Relaxed structures: ScPt2Si

In ScPt2Si, a fraction x of the Si atoms was replaced by Ge. Every composition used one cell of 8 atoms with 2 of these sites, and the atoms and the lattice relaxed.

ScPt2Si (Cmcm), relaxed in r2SCAN (our DFT code):
{"group": "Cmcm", "cell": {"a": 3.707, "b": 9.826, "c": 6.971}, "sites": [["Pt", "8f", 0, 0.3609, 0.548], ["Sc", "4c", 0, 0.0492, 0.75], ["Si", "4c", 0, 0.2321, 0.25]]}

ScPt2Si (Cmcm), relaxed in PBEsol (our DFT code):
{"group": "Cmcm", "cell": {"a": 3.69, "b": 9.735, "c": 6.955}, "sites": [["Pt", "8f", 0, 0.3612, 0.5484], ["Sc", "4c", 0, 0.0506, 0.75], ["Si", "4c", 0, 0.2313, 0.25]]}

ScPt2Si (Cmcm), relaxed in MS1 (VASP):
{"group": "Cmcm", "cell": {"a": 3.712, "b": 9.751, "c": 6.943}, "sites": [["Pt", "8f", 0, 0.3602, 0.5488], ["Sc", "4c", 0, 0.0516, 0.75], ["Si", "4c", 0, 0.2304, 0.25]]}

ScPt2Si (Cmcm), relaxed in HSE06 (our DFT code):
{"group": "Cmcm", "cell": {"a": 3.662, "b": 9.882, "c": 6.982}, "sites": [["Pt", "8f", 0, 0.3607, 0.5481], ["Sc", "4c", 0, 0.047, 0.75], ["Si", "4c", 0, 0.2335, 0.25]]}

Sc2Pt4SiGe (Amm2), relaxed in PBEsol (our DFT code):
{"group": "Amm2", "cell": {"a": 7.033, "b": 3.678, "c": 9.875}, "sites": [["Ge", "2b", 0.5, 0, 0.7652], ["Pt", "4c", 0.1962, 0, 0.6366], ["Pt", "4c", 0.2927, 0, 0.365], ["Sc", "2a", 0, 0, 0.9519], ["Sc", "2b", 0.5, 0, 0.0464], ["Si", "2a", 0, 0, 0.2332]]}

Sc2Pt4SiGe (Amm2), relaxed in MS1 (VASP):
{"group": "Amm2", "cell": {"a": 7.003, "b": 3.723, "c": 9.837}, "sites": [["Ge", "2b", 0.5, 0, 0.769], ["Pt", "4c", 0.1967, 0, 0.6376], ["Pt", "4c", 0.2928, 0, 0.363], ["Sc", "2a", 0, 0, 0.9491], ["Sc", "2b", 0.5, 0, 0.0499], ["Si", "2a", 0, 0, 0.2307]]}

Sc2Pt4SiGe (Amm2), relaxed in HSE06 (our DFT code):
{"group": "Amm2", "cell": {"a": 7.063, "b": 3.644, "c": 10.047}, "sites": [["Ge", "2b", 0.5, 0, 0.7627], ["Pt", "4c", 0.1968, 0, 0.637], ["Pt", "4c", 0.2921, 0, 0.3648], ["Sc", "2a", 0, 0, 0.956], ["Sc", "2b", 0.5, 0, 0.042], ["Si", "2a", 0, 0, 0.2357]]}

ScPt2Ge (Cmcm), relaxed in PBEsol (our DFT code):
{"group": "Cmcm", "cell": {"a": 3.638, "b": 10.133, "c": 7.087}, "sites": [["Ge", "4c", 0, 0.2389, 0.25], ["Pt", "8f", 0, 0.3687, 0.5497], ["Sc", "4c", 0, 0.0415, 0.75]]}

ScPt2Ge (Cmcm), relaxed in MS1 (VASP):
{"group": "Cmcm", "cell": {"a": 3.694, "b": 10.05, "c": 7.051}, "sites": [["Ge", "4c", 0, 0.2367, 0.25], ["Pt", "8f", 0, 0.367, 0.5496], ["Sc", "4c", 0, 0.0444, 0.75]]}

ScPt2Ge (Cmcm), relaxed in HSE06 (our DFT code):
{"group": "Cmcm", "cell": {"a": 3.613, "b": 10.299, "c": 7.115}, "sites": [["Ge", "4c", 0, 0.2412, 0.25], ["Pt", "8f", 0, 0.3683, 0.5493], ["Sc", "4c", 0, 0.0377, 0.75]]}
